Relaxed structures: Ga2Al2N3P

In Ga2Al2N3P, one P atom in 4 was replaced by S or Te. All runs used one cell of 32 atoms, in which the atoms and the lattice relaxed.

S substituting for P in Ga2Al2N3P (P3m1), 1 in 4, relaxed in PBEsol (Quantum ESPRESSO):
{"group": "P3m1", "cell": {"a": 6.565, "c": 11.009}, "sites": [["Al", "1a", 0, 0, 0.0125], ["Al", "1a", 0, 0, 0.4608], ["Al", "3d", 0.5001, 0.0003, 0.0122], ["Al", "3d", 0.5005, 0.001, 0.4652], ["Ga", "1c", "2/3", "1/3", 0.2389], ["Ga", "1c", "2/3", "1/3", 0.789], ["Ga", "3d", 0.167, 0.3339, 0.2393], ["Ga", "3d", 0.171, 0.3421, 0.7848], ["N", "1a", 0, 0, 0.1855], ["N", "1c", "2/3", "1/3", 0.4184], ["N", "1c", "2/3", "1/3", 0.9667], ["N", "3d", 0.0007, 0.5003, 0.185], ["N", "3d", 0.1659, 0.3318, 0.9633], ["N", "3d", 0.1664, 0.3327, 0.4199], ["P", "3d", 0.5029, 0.0057, 0.6807], ["S", "1a", 0, 0, 0.6767]]}
